Hexagonal ZrWSe2Te2 from first principles

This crystal was modelled from NbWSe2Te2 (P-6m2; itself made from WSe2 by substitution) by replacing Nb by V, then replacing V by Zr. Relaxed with rVV10 (VASP) in place of rVV10 (our DFT code), this cell has proportions that differ by 4%, so its geometry is uncertain.

Our DFT code relaxed the cell in rVV10, with our DFT code's soft PAW datasets, plane waves to 420 eV, Gaussian smearing of 0.1 eV. That geometry also served for the hybrid HSE06 (our DFT code). A copy was also relaxed with r2SCAN+rVV10 (our DFT code).

Computing times, on virtual CPUs of a shared AMD EPYC server
Method | k-points | One run
rVV10 (our DFT code) | 13×13×3 | 45 s on 1 CPU
r2SCAN+rVV10 (our DFT code) | 13×13×3 | 38 s on 1 CPU
HSE06 (our DFT code) | 12×12×3 | 1.8 min on 8 CPUs
One run is the wall time to compute the 6-atom cell from scratch, at fixed geometry with those k-points, plus any analysis of its bands, orbitals and charges, which differs between methods.

HSE06 tends to make a metal's bands too wide and its moments too large, so a GGA is often nearer to measurement. The density of states is a broadened average over interpolated bands, and can be 20% or more from the value at the Fermi level itself. The geometry comes from the rVV10 functional, which tends to make lattice constants too large, by up to about 3%.

data_ZrWSe2Te2
_symmetry_space_group_name_H-M 'P-6m2'
_symmetry_Int_Tables_number 187
_cell_length_a 3.5
_cell_length_b 3.5
_cell_length_c 14.316
_cell_angle_alpha 90
_cell_angle_beta 90
_cell_angle_gamma 120
loop_
_atom_site_label
_atom_site_fract_x
_atom_site_fract_y
_atom_site_fract_z
Se1 0.3333 0.6667 0.385
Zr1 0.3333 0.6667 0
Te1 0.6667 0.3333 0.1498
W1 0.6667 0.3333 0.5

Property | Method and value
Formation energy (eV/atom) | rVV10 gives −0.446, r2SCAN+rVV10 gives −0.588
Volume per atom (Å³) | rVV10 gives 25.31, r2SCAN+rVV10 gives 24.56
Density of states at E_F (states/eV per atom) | rVV10 gives 0.73, HSE06 gives 0.50, r2SCAN+rVV10 gives 0.64
Highest phonon at Γ (cm⁻¹) | rVV10 gives 271, r2SCAN+rVV10 gives 289

It has no band gap in rVV10, and the states at the Fermi level are mainly Te p and Zr d. It has none in HSE06 either. In VASP, rVV10 gives a density of states at E_F of 0.62 states/eV per atom. LDA in the program GPAW disagrees on the volume per atom, giving 22.68 Å³.

At 0 K, rVV10 finds it unstable against strain.